Relaxed structures: IrSbS

In IrSbS, every S atom was replaced by Se or Te. Each began in the structure of IrSbS, and the atoms and the lattice relaxed within its symmetry.

IrSbS (P213), relaxed in LDA (GPAW):
{"group": "P2_13", "cell": {"a": 5.978}, "sites": [["Ir", "4a", 0.0151, 0.0151, 0.0151], ["S", "4a", 0.1169, 0.8831, 0.3831], ["Sb", "4a", 0.1239, 0.6239, 0.8761]]}

IrSbS (P213), relaxed in LAK (VASP):
{"group": "P2_13", "cell": {"a": 6.167}, "sites": [["Ir", "4a", 0.0072, 0.0072, 0.0072], ["S", "4a", 0.1157, 0.8843, 0.3843], ["Sb", "4a", 0.1202, 0.6202, 0.8798]]}

IrSbSe (P213), relaxed in LDA (GPAW):
{"group": "P2_13", "cell": {"a": 6.136}, "sites": [["Ir", "4a", 0.0061, 0.0061, 0.0061], ["Sb", "4a", 0.1255, 0.6255, 0.8745], ["Se", "4a", 0.1208, 0.8792, 0.3792]]}

IrSbSe (P213), relaxed in LAK (VASP):
{"group": "P2_13", "cell": {"a": 6.319}, "sites": [["Ir", "4a", 0.0012, 0.0012, 0.0012], ["Sb", "4a", 0.1227, 0.6227, 0.8773], ["Se", "4a", 0.1198, 0.8802, 0.3802]]}

IrSbTe (P213), relaxed in LDA (GPAW):
{"group": "P2_13", "cell": {"a": 6.346}, "sites": [["Ir", "4a", 0.001, 0.499, 0.501], ["Sb", "4a", 0.1276, 0.6276, 0.8724], ["Te", "4a", 0.1259, 0.8741, 0.3741]]}

IrSbTe (P213), relaxed in LAK (VASP):
{"group": "P2_13", "cell": {"a": 6.535}, "sites": [["Ir", "4a", 0.0026, 0.4974, 0.5026], ["Sb", "4a", 0.1263, 0.6263, 0.8737], ["Te", "4a", 0.1248, 0.8752, 0.3752]]}

IrSbSe (P213), held on the lattice of IrSbS, relaxed in r2SCAN (VASP):
{"group": "P2_13", "cell": {"a": 6.074}, "sites": [["Ir", "4a", 0.0065, 0.0065, 0.0065], ["Sb", "4a", 0.1249, 0.6249, 0.8751], ["Se", "4a", 0.1204, 0.8796, 0.3796]]}

IrSbSe (P213), held on the lattice of IrSbS, relaxed in PBEsol (VASP):
{"group": "P2_13", "cell": {"a": 6.026}, "sites": [["Ir", "4a", 0.0085, 0.0085, 0.0085], ["Sb", "4a", 0.1262, 0.6262, 0.8738], ["Se", "4a", 0.1209, 0.8791, 0.3791]]}

IrSbSe (P213), held on the lattice of IrSbS, relaxed in LDA (GPAW):
{"group": "P2_13", "cell": {"a": 5.977}, "sites": [["Ir", "4a", 0.0081, 0.0081, 0.0081], ["Sb", "4a", 0.126, 0.626, 0.874], ["Se", "4a", 0.1208, 0.8792, 0.3792]]}

IrSbSe (P213), held on the lattice of IrSbS, relaxed in LAK (VASP):
{"group": "P2_13", "cell": {"a": 6.167}, "sites": [["Ir", "4a", 0.0045, 0.0045, 0.0045], ["Sb", "4a", 0.124, 0.624, 0.876], ["Se", "4a", 0.12, 0.88, 0.38]]}
